Relaxed structures: Sc4HfN4

In Sc4HfN4, one Hf atom in 4 was replaced by Zr or Ta. All runs used one cell of 36 atoms, in which the atoms and the lattice relaxed.

Zr substituting for Hf in Sc4HfN4 (I4/m), 1 in 4, relaxed in r2SCAN (VASP):
{"group": "I4/m", "cell": {"a": 10.146, "c": 9.024}, "sites": [["Hf", "2b", 0, 0, 0.5], ["Hf", "4d", 0, 0.5, 0.25], ["N", "8h", 0.0979, 0.1944, 0.5], ["N", "8h", 0.0999, 0.1986, 0], ["N", "16i", 0.0978, 0.6945, 0.25], ["Sc", "8h", 0.102, 0.7102, 0.5], ["Sc", "8h", 0.102, 0.7103, 0], ["Sc", "16i", 0.1018, 0.2104, 0.2494], ["Zr", "2a", 0, 0, 0]]}

Zr substituting for Hf in Sc4HfN4 (I4/m), 1 in 4, relaxed in PBEsol (VASP):
{"group": "I4/m", "cell": {"a": 10.059, "c": 8.96}, "sites": [["Hf", "2b", 0, 0, 0.5], ["Hf", "4d", 0, 0.5, 0.25], ["N", "8h", 0.0983, 0.1952, 0.5], ["N", "8h", 0.0997, 0.1984, 0], ["N", "16i", 0.0981, 0.6953, 0.25], ["Sc", "8h", 0.102, 0.71, 0.5], ["Sc", "8h", 0.1021, 0.7101, 0], ["Sc", "16i", 0.102, 0.2102, 0.2496], ["Zr", "2a", 0, 0, 0]]}

Ta substituting for Hf in Sc4HfN4 (I4/m), 1 in 4, relaxed in r2SCAN (VASP):
{"group": "I4/m", "cell": {"a": 10.094, "c": 9.024}, "sites": [["Hf", "2b", 0, 0, 0.5], ["Hf", "4d", 0, 0.5, 0.25], ["N", "8h", 0.0976, 0.1946, 0.5], ["N", "8h", 0.0979, 0.1951, 0], ["N", "16i", 0.0985, 0.6945, 0.2504], ["Sc", "8h", 0.1014, 0.7117, 0], ["Sc", "8h", 0.1032, 0.7093, 0.5], ["Sc", "16i", 0.1012, 0.2084, 0.2486], ["Ta", "2a", 0, 0, 0]]}

Ta substituting for Hf in Sc4HfN4 (I4/m), 1 in 4, relaxed in PBEsol (VASP):
{"group": "I4/m", "cell": {"a": 10.008, "c": 8.962}, "sites": [["Hf", "2b", 0, 0, 0.5], ["Hf", "4d", 0, 0.5, 0.25], ["N", "8h", 0.0975, 0.1942, 0], ["N", "8h", 0.098, 0.1957, 0.5], ["N", "16i", 0.0989, 0.6954, 0.2504], ["Sc", "8h", 0.1014, 0.7114, 0], ["Sc", "8h", 0.1033, 0.709, 0.5], ["Sc", "16i", 0.1014, 0.2085, 0.2494], ["Ta", "2a", 0, 0, 0]]}
